Relaxed structures: MgCd4HgTe6

One point defect at a time was put into MgCd4HgTe6: Cd vacancy (site 3 of 4); Te vacancy (site 6 of 6); Mg interstitial. The perfect cell has 36 atoms. Its lattice was held, and the atoms relaxed.

A neutral Cd vacancy (site 3 of 4) in MgCd4HgTe6 (Cm), 36-atom cell, relaxed in r2SCAN:
35
Lattice="7.6734 -6.9504 0.0042 -7.6734 -6.9504 -0.0042 5.5742 0 -11.8229" pbc="T T T"
Te 2.779 -9.262 -11.385
Te 10.426 -6.95 -11.375
Te 2.779 -4.639 -11.385
Cd 2.104 -11.574 -9.872
Cd 2.077 -6.95 -9.87
Cd 2.104 -2.327 -9.872
Te 6.96 -9.28 -9.369
Te 6.96 -4.621 -9.369
Te -0.735 -6.95 -9.347
Hg 6.272 -6.95 -7.873
Hg -1.326 -9.284 -7.732
Hg -1.326 -4.617 -7.732
Te 3.473 -11.59 -7.383
Te 3.457 -6.95 -7.374
Te 3.473 -2.311 -7.383
Cd 2.703 -9.287 -5.884
Cd 2.703 -4.614 -5.884
Cd -4.827 -6.95 -5.803
Te 7.676 -6.95 -5.403
Te -0.052 -9.082 -5.268
Te -0.052 -4.819 -5.268
Cd -0.705 -11.512 -3.98
Cd -0.705 -2.389 -3.98
Te -3.315 -6.95 -3.456
Te 4.164 -9.27 -3.424
Te 4.164 -4.631 -3.424
Mg -4.157 -9.197 -2.053
Mg -4.157 -4.704 -2.053
Mg 3.42 -6.95 -1.998
Te 0.653 -6.95 -1.646
Te 0.739 -11.582 -1.5
Te 0.739 -2.319 -1.5
Cd 0.02 -9.199 -0.083
Cd 0.02 -4.702 -0.083
Cd 7.663 -6.95 -0.022

A neutral Cd vacancy (site 3 of 4) in MgCd4HgTe6 (Cm), 36-atom cell, relaxed in PBEsol:
35
Lattice="7.6017 -6.889 0.0049 -7.6017 -6.889 -0.0049 5.5209 0 -11.7097" pbc="T T T"
Te 2.763 -9.179 -11.267
Te 10.325 -6.889 -11.253
Te 2.763 -4.599 -11.267
Cd 2.08 -11.469 -9.771
Cd 2.058 -6.889 -9.769
Cd 2.08 -2.31 -9.771
Te 6.891 -9.202 -9.275
Te -0.73 -6.889 -9.253
Te 6.891 -4.576 -9.275
Hg 6.214 -6.889 -7.792
Hg -1.325 -9.199 -7.655
Hg -1.325 -4.579 -7.655
Te 3.433 -11.484 -7.301
Te 3.422 -6.889 -7.295
Te 3.433 -2.294 -7.301
Cd 2.657 -9.201 -5.821
Cd 2.657 -4.577 -5.821
Cd -4.778 -6.889 -5.735
Te 7.612 -6.889 -5.341
Te -0.072 -8.955 -5.192
Te -0.072 -4.823 -5.192
Cd -0.688 -11.397 -3.952
Cd -0.688 -2.381 -3.952
Te -3.177 -6.889 -3.469
Te 4.133 -9.188 -3.403
Te 4.133 -4.59 -3.403
Mg -4.104 -9.093 -2.051
Mg -4.104 -4.685 -2.051
Mg 3.355 -6.889 -1.974
Te 0.583 -6.889 -1.698
Te 0.728 -11.48 -1.485
Te 0.728 -2.298 -1.485
Cd 0.033 -9.105 -0.085
Cd 0.033 -4.673 -0.085
Cd 7.588 -6.889 -0.018

A neutral Te vacancy (site 6 of 6) in MgCd4HgTe6 (Cm), 36-atom cell, relaxed in r2SCAN:
35
Lattice="7.6734 -6.9504 0.0042 -7.6734 -6.9504 -0.0042 5.5742 0 -11.8229" pbc="T T T"
Cd 5.59 -9.216 -11.744
Cd 5.59 -4.685 -11.744
Te 2.744 -9.245 -11.417
Te 10.391 -6.95 -11.37
Te 2.744 -4.656 -11.417
Cd 9.573 -9.316 -9.952
Cd 9.573 -4.585 -9.952
Cd 2.18 -6.95 -9.774
Te -0.685 -6.95 -9.42
Te 6.878 -8.985 -9.258
Te 6.878 -4.916 -9.258
Hg 6.182 -11.453 -8.234
Hg 6.182 -2.448 -8.234
Te 3.395 -11.526 -7.495
Te 3.395 -2.375 -7.495
Te 3.753 -6.95 -7.447
Hg 7.608 -6.95 -6.156
Cd -4.637 -6.95 -6.097
Cd 2.748 -9.136 -6.046
Cd 2.748 -4.765 -6.046
Te -0.07 -9.239 -5.594
Te -0.07 -4.662 -5.594
Cd -0.724 -6.95 -4.036
Cd -0.849 -11.107 -3.72
Cd -0.849 -2.794 -3.72
Te 4.091 -9.251 -3.48
Te -3.568 -6.95 -3.491
Te 4.091 -4.649 -3.48
Mg 3.464 -11.579 -2.022
Mg 3.465 -6.95 -1.975
Mg 3.464 -2.322 -2.022
Te 0.685 -6.95 -1.558
Te 0.712 -11.571 -1.467
Te 0.712 -2.33 -1.467
Cd 7.596 -6.95 -0.001

A neutral Te vacancy (site 6 of 6) in MgCd4HgTe6 (Cm), 36-atom cell, relaxed in PBEsol:
35
Lattice="7.6017 -6.889 0.0049 -7.6017 -6.889 -0.0049 5.5209 0 -11.7097" pbc="T T T"
Cd 13.047 -6.889 -11.669
Cd 5.527 -9.122 -11.625
Cd 5.527 -4.656 -11.625
Te 2.718 -9.157 -11.288
Te 2.718 -4.622 -11.288
Te 10.293 -6.889 -11.22
Cd 9.502 -9.243 -9.829
Cd 9.502 -4.535 -9.829
Cd 2.175 -6.889 -9.659
Te -0.656 -6.889 -9.3
Te 6.817 -8.914 -9.155
Te 6.817 -4.864 -9.155
Hg 6.142 -11.367 -8.072
Hg 6.142 -2.411 -8.072
Te 3.38 -11.431 -7.412
Te 3.801 -6.889 -7.385
Te 3.38 -2.347 -7.412
Hg 7.543 -6.889 -6.643
Cd 2.766 -9.055 -6.004
Cd 10.354 -6.889 -6.039
Cd 2.766 -4.723 -6.004
Te -0.031 -9.147 -5.527
Te -0.031 -4.631 -5.527
Cd -0.766 -6.889 -4.008
Cd -0.843 -10.956 -3.635
Cd -0.843 -2.822 -3.635
Te -3.583 -6.889 -3.526
Te 4.055 -9.173 -3.45
Te 4.055 -4.605 -3.45
Mg 3.431 -11.495 -2.006
Mg 3.431 -2.283 -2.006
Mg 3.432 -6.889 -1.935
Te 0.649 -6.889 -1.549
Te 0.697 -11.464 -1.408
Te 0.697 -2.314 -1.408

A neutral Mg interstitial in MgCd4HgTe6 (Cm), 36-atom cell, relaxed in r2SCAN:
37
Lattice="7.6734 -6.9504 0.0042 -7.6734 -6.9504 -0.0042 5.5742 0 -11.8229" pbc="T T T"
Te 2.806 -9.198 -11.43
Te 10.472 -6.895 -11.4
Te 2.797 -4.546 -11.429
Cd 2.11 -11.502 -9.955
Cd 2.162 -6.876 -9.957
Cd 9.755 -9.208 -9.915
Te -0.619 -6.868 -9.49
Te 6.997 -4.725 -9.462
Te 6.972 -9.303 -9.372
Hg 6.391 -2.398 -8.099
Mg 6.274 -11.561 -7.851
Hg 6.231 -7.009 -7.892
Te 3.43 -11.406 -7.479
Te 3.481 -2.276 -7.476
Te 3.457 -6.847 -7.429
Hg -2.066 -6.91 -6.463
Cd 2.725 -13.777 -5.953
Cd 2.796 -9.149 -5.924
Cd 2.858 -4.525 -5.909
Te 0.026 -9.237 -5.43
Te 7.639 -6.87 -5.434
Te 0.088 -4.475 -5.401
Cd -0.694 -11.511 -3.944
Cd 6.991 -9.166 -3.919
Cd -0.67 -6.84 -3.881
Te 4.192 -9.191 -3.448
Te -3.551 -6.869 -3.368
Te 4.198 -4.564 -3.418
Mg 3.49 -11.486 -2.008
Mg -4.175 -9.205 -2.011
Mg 3.534 -6.888 -2.016
Te 0.748 -11.516 -1.515
Te 0.785 -6.912 -1.479
Te 0.758 -2.257 -1.499
Cd 0.018 -13.839 -0.069
Cd -0.002 -4.573 -0.082
Cd 0.022 -9.228 -0.023

A neutral Mg interstitial in MgCd4HgTe6 (Cm), 36-atom cell, relaxed in PBEsol:
37
Lattice="7.6017 -6.889 0.0049 -7.6017 -6.889 -0.0049 5.5209 0 -11.7097" pbc="T T T"
Te 2.783 -9.118 -11.306
Te 10.378 -6.831 -11.278
Te 2.772 -4.507 -11.304
Cd 2.09 -11.4 -9.852
Cd 2.134 -6.818 -9.858
Cd 9.672 -9.123 -9.816
Te -0.618 -6.822 -9.393
Te 6.931 -4.668 -9.371
Te 6.916 -9.195 -9.293
Hg 6.311 -2.374 -7.994
Mg 6.224 -11.443 -7.793
Hg 6.178 -6.922 -7.827
Te 3.396 -11.318 -7.398
Te 3.428 -6.789 -7.363
Te 3.449 -2.252 -7.395
Hg -2.047 -6.839 -6.4
Cd 2.696 -13.662 -5.89
Cd 2.764 -9.069 -5.88
Cd 2.827 -4.492 -5.861
Te 0.021 -9.151 -5.381
Te 7.565 -6.814 -5.385
Te 0.086 -4.451 -5.345
Cd -0.678 -11.413 -3.913
Cd 6.928 -9.091 -3.889
Cd -0.662 -6.789 -3.84
Te 4.156 -9.11 -3.438
Te -3.51 -6.811 -3.352
Te 4.169 -4.526 -3.405
Mg 3.458 -11.381 -1.988
Mg -4.139 -9.13 -1.991
Mg 3.504 -6.828 -1.999
Te 0.727 -11.418 -1.497
Te 0.767 -6.851 -1.457
Te 0.733 -2.237 -1.484
Cd 0.019 -13.718 -0.061
Cd -0.004 -4.533 -0.077
Cd 0.021 -9.148 -0.024
